Relaxed structures: U

In pure U, every U atom was replaced by Sc, Y or Au. Each began in the structure of U, and the atoms and the lattice relaxed within its symmetry.

U (Cmcm), relaxed in r2SCAN (our DFT code):
{"group": "Cmcm", "cell": {"a": 2.762, "b": 5.865, "c": 4.837}, "sites": [["U", "4c", 0, 0.0955, 0.25]]}

U (Cmcm), relaxed in PBEsol (our DFT code):
{"group": "Cmcm", "cell": {"a": 2.742, "b": 5.758, "c": 4.83}, "sites": [["U", "4c", 0, 0.0972, 0.25]]}

U (Cmcm), relaxed in BEEF-vdW (VASP):
{"group": "Cmcm", "cell": {"a": 2.814, "b": 5.852, "c": 4.909}, "sites": [["U", "4c", 0, 0.0983, 0.25]]}

U (Cmcm), relaxed in PBEsol+SOC (our DFT code):
{"group": "Cmcm", "cell": {"a": 2.753, "b": 5.787, "c": 4.841}, "sites": [["U", "4c", 0, 0.0985, 0.25]]}

U (Cmcm), relaxed in SCAN (VASP):
{"group": "Cmcm", "cell": {"a": 2.726, "b": 5.709, "c": 4.799}, "sites": [["U", "4c", 0, 0.0975, 0.25]]}

U (Cmcm), relaxed in HSE06 (our DFT code):
{"group": "Cmcm", "cell": {"a": 2.744, "b": 5.913, "c": 4.736}, "sites": [["U", "4c", 0, 0.0936, 0.25]]}

Sc (P63/mmc), relaxed in BEEF-vdW (VASP):
{"group": "P6_3/mmc", "cell": {"a": 3.312, "c": 5.14}, "sites": [["Sc", "2d", "1/3", "2/3", 0.75]]}

Sc (P63/mmc), relaxed in HSE06 (our DFT code):
{"group": "P6_3/mmc", "cell": {"a": 3.339, "c": 5.224}, "sites": [["Sc", "2d", "1/3", "2/3", 0.75]]}

Y (P63/mmc), relaxed in BEEF-vdW (VASP):
{"group": "P6_3/mmc", "cell": {"a": 3.647, "c": 5.657}, "sites": [["Y", "2d", "1/3", "2/3", 0.75]]}

Au (Cmcm), relaxed in r2SCAN (our DFT code) (doubtful: the k-mesh, or the interpolation on it, may be too coarse):
{"group": "Cmcm", "cell": {"a": 2.824, "b": 5.147, "c": 4.845}, "sites": [["Au", "4c", 0, 0.163, 0.25]]}

Au (Cmcm), relaxed in BEEF-vdW (VASP) (doubtful: the k-mesh, or the interpolation on it, may be too coarse):
{"group": "Cmcm", "cell": {"a": 2.929, "b": 5.217, "c": 4.9}, "sites": [["Au", "4c", 0, 0.1638, 0.25]]}

Au (Cmcm), relaxed in PBEsol+SOC (our DFT code) (doubtful: the k-mesh, or the interpolation on it, may be too coarse):
{"group": "Cmcm", "cell": {"a": 2.804, "b": 5.053, "c": 4.772}, "sites": [["Au", "4c", 0, 0.162, 0.25]]}

Au (Cmcm), relaxed in SCAN (VASP) (doubtful: the k-mesh, or the interpolation on it, may be too coarse):
{"group": "Cmcm", "cell": {"a": 2.791, "b": 5.092, "c": 4.823}, "sites": [["Au", "4c", 0, 0.1615, 0.25]]}
